Relaxed structures: NbSeTe

Biaxial strain was applied to NbSeTe in the (0001) plane. Positive strain is tensile. The atoms and the rest of the lattice relaxed, so that the only stress is the imposed one.

NbSeTe (P3m1), -1.2% biaxial strain in the (0001) plane, relaxed in PBE+D3(BJ) (VASP):
{"group": "P3m1", "cell": {"a": 3.48, "c": 25.805}, "sites": [["Nb", "1a", 0, 0, 0.1112], ["Nb", "1a", 0, 0, 0.3735], ["Nb", "1c", "2/3", "1/3", 0.6246], ["Nb", "1c", "2/3", "1/3", 0.8734], ["Se", "1a", 0, 0, 0.8096], ["Se", "1a", 0, 0, 0.9382], ["Se", "1b", "1/3", "2/3", 0.0476], ["Se", "1b", "1/3", "2/3", 0.5613], ["Te", "1b", "1/3", "2/3", 0.185], ["Te", "1b", "1/3", "2/3", 0.699], ["Te", "1c", "2/3", "1/3", 0.3004], ["Te", "1c", "2/3", "1/3", 0.4481]]}

NbSeTe (P3m1), -2.4% biaxial strain in the (0001) plane, relaxed in PBE+D3(BJ) (VASP):
{"group": "P3m1", "cell": {"a": 3.438, "c": 26.022}, "sites": [["Nb", "1a", 0, 0, 0.1102], ["Nb", "1a", 0, 0, 0.3747], ["Nb", "1c", "2/3", "1/3", 0.6248], ["Nb", "1c", "2/3", "1/3", 0.8731], ["Se", "1a", 0, 0, 0.8094], ["Se", "1a", 0, 0, 0.9379], ["Se", "1b", "1/3", "2/3", 0.0466], ["Se", "1b", "1/3", "2/3", 0.5613], ["Te", "1b", "1/3", "2/3", 0.1842], ["Te", "1b", "1/3", "2/3", 0.6992], ["Te", "1c", "2/3", "1/3", 0.3012], ["Te", "1c", "2/3", "1/3", 0.4493]]}

NbSeTe (P3m1), -3.6% biaxial strain in the (0001) plane, relaxed in PBE+D3(BJ) (VASP):
{"group": "P3m1", "cell": {"a": 3.395, "c": 26.48}, "sites": [["Nb", "1a", 0, 0, 0.1066], ["Nb", "1a", 0, 0, 0.3787], ["Nb", "1c", "2/3", "1/3", 0.6258], ["Nb", "1c", "2/3", "1/3", 0.872], ["Se", "1a", 0, 0, 0.8087], ["Se", "1a", 0, 0, 0.9362], ["Se", "1b", "1/3", "2/3", 0.0437], ["Se", "1b", "1/3", "2/3", 0.5627], ["Te", "1b", "1/3", "2/3", 0.1808], ["Te", "1b", "1/3", "2/3", 0.6995], ["Te", "1c", "2/3", "1/3", 0.3046], ["Te", "1c", "2/3", "1/3", 0.4526]]}

NbSeTe (P3m1), -3.6% biaxial strain in the (0001) plane, other dimensions held, relaxed in PBE+D3(BJ) (VASP):
{"group": "P3m1", "cell": {"a": 3.395, "c": 25.634}, "sites": [["Nb", "1a", 0, 0, 0.1102], ["Nb", "1a", 0, 0, 0.3745], ["Nb", "1c", "2/3", "1/3", 0.6252], ["Nb", "1c", "2/3", "1/3", 0.873], ["Se", "1a", 0, 0, 0.8081], ["Se", "1a", 0, 0, 0.9391], ["Se", "1b", "1/3", "2/3", 0.045], ["Se", "1b", "1/3", "2/3", 0.5603], ["Te", "1b", "1/3", "2/3", 0.1855], ["Te", "1b", "1/3", "2/3", 0.7008], ["Te", "1c", "2/3", "1/3", 0.2997], ["Te", "1c", "2/3", "1/3", 0.4507]]}
